Relaxed structures: TiSiO4

Biaxial strain was applied to TiSiO4 in the (010) plane. Positive strain is tensile. Indices refer to the conventional cell of the ordered crystal (C2). The atoms and the rest of the lattice relaxed, so that the only stress is the imposed one.

TiSiO4 (C2), relaxed in PBEsol (Quantum ESPRESSO):
{"group": "C2", "cell": {"a": 14.318, "b": 5.108, "c": 9.316, "beta": 128.04}, "sites": [["O", "4c", 0.0656, 0.1974, 0.6795], ["O", "4c", 0.0727, 0.7313, 0.2102], ["O", "4c", 0.0985, 0.8278, 0.5141], ["O", "4c", 0.1073, 0.1407, 0.0292], ["O", "4c", 0.1938, 0.6253, 0.9724], ["O", "4c", 0.2343, 0.4785, 0.5162], ["Si", "2b", 0, 0.0113, 0.5], ["Si", "4c", 0.1678, 0.7568, 0.4315], ["Ti", "2a", 0, 0.9172, 0], ["Ti", "4c", 0.1636, 0.2779, 0.9189]]}

TiSiO4 (C2), -1% biaxial strain in the (010) plane, relaxed in PBEsol (Quantum ESPRESSO):
{"group": "C2", "cell": {"a": 14.176, "b": 5.096, "c": 9.222, "beta": 128.04}, "sites": [["O", "4c", 0.0613, 0.2018, 0.68], ["O", "4c", 0.0694, 0.7277, 0.2105], ["O", "4c", 0.1021, 0.8299, 0.5225], ["O", "4c", 0.1107, 0.1415, 0.038], ["O", "4c", 0.1937, 0.632, 0.9758], ["O", "4c", 0.2317, 0.4675, 0.5159], ["Si", "2b", 0, 0.0147, 0.5], ["Si", "4c", 0.168, 0.7506, 0.4338], ["Ti", "2a", 0, 0.916, 0], ["Ti", "4c", 0.163, 0.2837, 0.9214]]}

TiSiO4 (C2), +1% biaxial strain in the (010) plane, relaxed in PBEsol (Quantum ESPRESSO):
{"group": "C2", "cell": {"a": 14.462, "b": 5.127, "c": 9.409, "beta": 128.04}, "sites": [["O", "4c", 0.0702, 0.192, 0.6786], ["O", "4c", 0.0765, 0.7344, 0.2098], ["O", "4c", 0.0942, 0.8251, 0.5046], ["O", "4c", 0.1033, 0.1386, 0.0189], ["O", "4c", 0.1943, 0.6165, 0.9693], ["O", "4c", 0.2389, 0.4952, 0.5185], ["Si", "2b", 0, 0.0071, 0.5], ["Si", "4c", 0.1675, 0.7653, 0.429], ["Ti", "2a", 0, 0.9176, 0], ["Ti", "4c", 0.1641, 0.2706, 0.9161]]}

TiSiO4 (C2), +2% biaxial strain in the (010) plane, relaxed in PBEsol (Quantum ESPRESSO):
{"group": "C2", "cell": {"a": 14.605, "b": 5.145, "c": 9.502, "beta": 128.04}, "sites": [["O", "4c", 0.0748, 0.1852, 0.6774], ["O", "4c", 0.0808, 0.7363, 0.2098], ["O", "4c", 0.0897, 0.8214, 0.4946], ["O", "4c", 0.0986, 0.1345, 0.0074], ["O", "4c", 0.1952, 0.6051, 0.9668], ["O", "4c", 0.247, 0.5207, 0.524], ["Si", "2b", 0, 0.0017, 0.5], ["Si", "4c", 0.1673, 0.7768, 0.4264], ["Ti", "2a", 0, 0.916, 0], ["Ti", "4c", 0.1644, 0.2611, 0.9129]]}

TiSiO4 (C2), +2% biaxial strain in the (010) plane, other dimensions held, relaxed in PBEsol (Quantum ESPRESSO):
{"group": "C2", "cell": {"a": 14.605, "b": 5.108, "c": 9.502, "beta": 128.04}, "sites": [["O", "4c", 0.074, 0.1877, 0.6777], ["O", "4c", 0.0794, 0.7379, 0.2095], ["O", "4c", 0.0907, 0.8226, 0.4964], ["O", "4c", 0.0996, 0.1395, 0.01], ["O", "4c", 0.1948, 0.612, 0.9661], ["O", "4c", 0.241, 0.5035, 0.5186], ["Si", "2b", 0, 0.0034, 0.5], ["Si", "4c", 0.167, 0.77, 0.4267], ["Ti", "2a", 0, 0.9192, 0], ["Ti", "4c", 0.164, 0.2655, 0.9131]]}
